Relaxed structures: ZrMoP2

A uniaxial stress strained ZrMoP2 along [001]. Positive strain is tensile. Indices refer to the conventional cell of the ordered crystal (Imm2). On the tetragonal axes of the simpler crystal in which Zr and Mo aren't told apart, [001] is of the type <001>. The atoms and the rest of the lattice relaxed, so that the only stress is the imposed one.

ZrMoP2 (Imm2), +0.5% uniaxial strain along [001], relaxed in PBEsol (GPAW):
{"group": "Imm2", "cell": {"a": 3.243, "b": 3.399, "c": 11.604}, "sites": [["Mo", "2b", 0, 0.5, 0.4985], ["P", "2a", 0, 0, 0.8422], ["P", "2b", 0, 0.5, 0.0778], ["Zr", "2a", 0, 0, 0.2496]]}

ZrMoP2 (Imm2), +1% uniaxial strain along [001], relaxed in PBEsol (GPAW):
{"group": "Imm2", "cell": {"a": 3.238, "b": 3.394, "c": 11.662}, "sites": [["Mo", "2b", 0, 0.5, 0.4984], ["P", "2a", 0, 0, 0.8425], ["P", "2b", 0, 0.5, 0.0778], ["Zr", "2a", 0, 0, 0.2494]]}

ZrMoP2 (Imm2), +1.5% uniaxial strain along [001], relaxed in PBEsol (GPAW):
{"group": "Imm2", "cell": {"a": 3.234, "b": 3.389, "c": 11.72}, "sites": [["Mo", "2b", 0, 0.5, 0.4982], ["P", "2a", 0, 0, 0.8428], ["P", "2b", 0, 0.5, 0.0778], ["Zr", "2a", 0, 0, 0.2492]]}

ZrMoP2 (Imm2), +1.5% uniaxial strain along [001], other dimensions held, relaxed in PBEsol (GPAW):
{"group": "Imm2", "cell": {"a": 3.247, "b": 3.405, "c": 11.72}, "sites": [["Mo", "2b", 0, 0.5, 0.4982], ["P", "2a", 0, 0, 0.8426], ["P", "2b", 0, 0.5, 0.0778], ["Zr", "2a", 0, 0, 0.2493]]}
